Relaxed structures: SrHgO2

Biaxial strain was applied to SrHgO2 in the (0001) plane. Positive strain is tensile. Indices refer to the conventional cell of the ordered crystal (R-3m). The atoms and the rest of the lattice relaxed, so that the only stress is the imposed one.

SrHgO2 (R-3m), -1.5% biaxial strain in the (0001) plane, relaxed in r2SCAN (VASP):
{"group": "R-3m", "cell": {"a": 3.783, "c": 19.328}, "sites": [["Hg", "3a", 0, 0, 0], ["O", "6c", 0, 0, 0.1026], ["Sr", "3b", 0, 0, 0.5]]}

SrHgO2 (R-3m), -1.5% biaxial strain in the (0001) plane, relaxed in PBEsol (Quantum ESPRESSO):
{"group": "R-3m", "cell": {"a": 3.76, "c": 19.065}, "sites": [["Hg", "3a", 0, 0, 0], ["O", "6c", 0, 0, 0.1028], ["Sr", "3b", 0, 0, 0.5]]}

SrHgO2 (R-3m), -1.5% biaxial strain in the (0001) plane, relaxed in LDA (SIESTA):
{"group": "R-3m", "cell": {"a": 3.65, "c": 19.069}, "sites": [["Hg", "3a", 0, 0, 0], ["O", "6c", 0, 0, 0.1023], ["Sr", "3b", 0, 0, 0.5]]}

SrHgO2 (R-3m), -0.75% biaxial strain in the (0001) plane, relaxed in r2SCAN (VASP):
{"group": "R-3m", "cell": {"a": 3.811, "c": 19.252}, "sites": [["Hg", "3a", 0, 0, 0], ["O", "6c", 0, 0, 0.103], ["Sr", "3b", 0, 0, 0.5]]}

SrHgO2 (R-3m), -0.75% biaxial strain in the (0001) plane, relaxed in PBEsol (Quantum ESPRESSO):
{"group": "R-3m", "cell": {"a": 3.788, "c": 18.989}, "sites": [["Hg", "3a", 0, 0, 0], ["O", "6c", 0, 0, 0.1032], ["Sr", "3b", 0, 0, 0.5]]}

SrHgO2 (R-3m), -0.75% biaxial strain in the (0001) plane, relaxed in LDA (SIESTA):
{"group": "R-3m", "cell": {"a": 3.678, "c": 18.982}, "sites": [["Hg", "3a", 0, 0, 0], ["O", "6c", 0, 0, 0.1028], ["Sr", "3b", 0, 0, 0.5]]}

SrHgO2 (R-3m), +0.75% biaxial strain in the (0001) plane, relaxed in r2SCAN (VASP):
{"group": "R-3m", "cell": {"a": 3.869, "c": 19.103}, "sites": [["Hg", "3a", 0, 0, 0], ["O", "6c", 0, 0, 0.1038], ["Sr", "3b", 0, 0, 0.5]]}

SrHgO2 (R-3m), +0.75% biaxial strain in the (0001) plane, relaxed in PBEsol (Quantum ESPRESSO):
{"group": "R-3m", "cell": {"a": 3.846, "c": 18.84}, "sites": [["Hg", "3a", 0, 0, 0], ["O", "6c", 0, 0, 0.104], ["Sr", "3b", 0, 0, 0.5]]}

SrHgO2 (R-3m), +0.75% biaxial strain in the (0001) plane, relaxed in LDA (SIESTA):
{"group": "R-3m", "cell": {"a": 3.734, "c": 18.811}, "sites": [["Hg", "3a", 0, 0, 0], ["O", "6c", 0, 0, 0.1037], ["Sr", "3b", 0, 0, 0.5]]}

SrHgO2 (R-3m), +1.5% biaxial strain in the (0001) plane, relaxed in r2SCAN (VASP):
{"group": "R-3m", "cell": {"a": 3.898, "c": 19.027}, "sites": [["Hg", "3a", 0, 0, 0], ["O", "6c", 0, 0, 0.1043], ["Sr", "3b", 0, 0, 0.5]]}

SrHgO2 (R-3m), +1.5% biaxial strain in the (0001) plane, relaxed in PBEsol (Quantum ESPRESSO):
{"group": "R-3m", "cell": {"a": 3.874, "c": 18.767}, "sites": [["Hg", "3a", 0, 0, 0], ["O", "6c", 0, 0, 0.1045], ["Sr", "3b", 0, 0, 0.5]]}

SrHgO2 (R-3m), +1.5% biaxial strain in the (0001) plane, relaxed in LDA (SIESTA):
{"group": "R-3m", "cell": {"a": 3.761, "c": 18.726}, "sites": [["Hg", "3a", 0, 0, 0], ["O", "6c", 0, 0, 0.1042], ["Sr", "3b", 0, 0, 0.5]]}

SrHgO2 (R-3m), +1.5% biaxial strain in the (0001) plane, other dimensions held, relaxed in r2SCAN (VASP):
{"group": "R-3m", "cell": {"a": 3.898, "c": 19.175}, "sites": [["Hg", "3a", 0, 0, 0], ["O", "6c", 0, 0, 0.1037], ["Sr", "3b", 0, 0, 0.5]]}

SrHgO2 (R-3m), +1.5% biaxial strain in the (0001) plane, other dimensions held, relaxed in PBEsol (Quantum ESPRESSO):
{"group": "R-3m", "cell": {"a": 3.874, "c": 18.912}, "sites": [["Hg", "3a", 0, 0, 0], ["O", "6c", 0, 0, 0.1039], ["Sr", "3b", 0, 0, 0.5]]}

SrHgO2 (R-3m), +1.5% biaxial strain in the (0001) plane, other dimensions held, relaxed in LDA (SIESTA):
{"group": "R-3m", "cell": {"a": 3.761, "c": 18.897}, "sites": [["Hg", "3a", 0, 0, 0], ["O", "6c", 0, 0, 0.1036], ["Sr", "3b", 0, 0, 0.5]]}
